Relaxed structures: Sc2BC2

The outermost plane of Sc on both faces of a (110) film of Sc2BC2 was replaced by Li, Be or Ga. The film has 20 atoms in its cell. They relaxed, at the in-plane lattice that an earlier step gave it.

A (110) film of Sc2BC2, about 9 Å thick, relaxed in PBE (Quantum ESPRESSO):
20
Lattice="4.7096 0 0 -2.3548 5.336 0 0 0 20.0853" pbc="T T F"
B 2.355 0 6.451
C 2.355 1.477 6.475
C 0 3.859 6.475
Sc 0 1.67 6.581
Sc 2.355 3.666 6.581
C 0 1.49 8.846
C 2.355 3.846 8.846
B 0 0 8.87
Sc 2.355 1.618 8.884
Sc 0 3.718 8.884
B 2.355 0 11.215
C 2.355 1.49 11.24
Sc 0 1.618 11.201
Sc 2.355 3.718 11.201
C 0 3.846 11.24
Sc 2.355 1.67 13.504
Sc 0 3.666 13.504
B 0 0 13.635
C 0 1.477 13.61
C 2.355 3.859 13.61

A (110) film of Sc2BC2, about 9 Å thick, with Li for the outermost Sc, relaxed in PBE (Quantum ESPRESSO):
20
Lattice="4.7096 0 0 -2.3548 5.336 0 0 0 20.1767" pbc="T T F"
B 2.355 0 6.538
Li 0 1.795 6.572
Li 2.355 3.541 6.572
C 2.355 1.426 6.658
C 0 3.91 6.658
Sc 2.355 1.646 8.827
Sc 0 3.69 8.827
B 0 0 8.944
C 0 1.447 8.962
C 2.355 3.889 8.962
B 2.355 0 11.233
C 2.355 1.447 11.215
C 0 3.889 11.215
Sc 0 1.646 11.35
Sc 2.355 3.69 11.35
C 0 1.426 13.519
C 2.355 3.91 13.519
B 0 0 13.638
Li 2.355 1.795 13.605
Li 0 3.541 13.605

A (110) film of Sc2BC2, about 9 Å thick, with Be for the outermost Sc, relaxed in PBE (Quantum ESPRESSO):
20
Lattice="4.7096 0 0 -2.3548 5.336 0 0 0 20.1767" pbc="T T F"
B 2.355 0 6.614
C 2.355 1.461 6.707
C 0 3.875 6.707
Be 0 2.153 7.008
Be 2.355 3.183 7.008
C 0 1.491 8.809
C 2.355 3.845 8.809
B 0 0 8.909
Sc 2.355 1.573 8.954
Sc 0 3.763 8.954
Sc 0 1.573 11.223
Sc 2.355 3.763 11.223
B 2.355 0 11.268
C 2.355 1.491 11.367
C 0 3.845 11.367
Be 2.355 2.153 13.169
Be 0 3.183 13.169
C 0 1.461 13.469
C 2.355 3.875 13.469
B 0 0 13.562

A (110) film of Sc2BC2, about 9 Å thick, with Ga for the outermost Sc, relaxed in PBE (Quantum ESPRESSO):
20
Lattice="4.7096 0 0 -2.3548 5.336 0 0 0 20.1767" pbc="T T F"
B 2.355 0 6.448
C 2.355 1.452 6.558
C 0 3.884 6.558
Ga 0 1.788 6.653
Ga 2.355 3.548 6.653
C 0 1.479 8.855
Sc 2.355 1.606 8.913
Sc 0 3.73 8.913
C 2.355 3.857 8.855
B 0 0 9.044
B 2.355 0 11.133
C 2.355 1.479 11.322
Sc 0 1.606 11.264
Sc 2.355 3.73 11.264
C 0 3.857 11.322
Ga 2.355 1.788 13.523
Ga 0 3.548 13.523
C 0 1.452 13.619
C 2.355 3.884 13.619
B 0 0 13.729
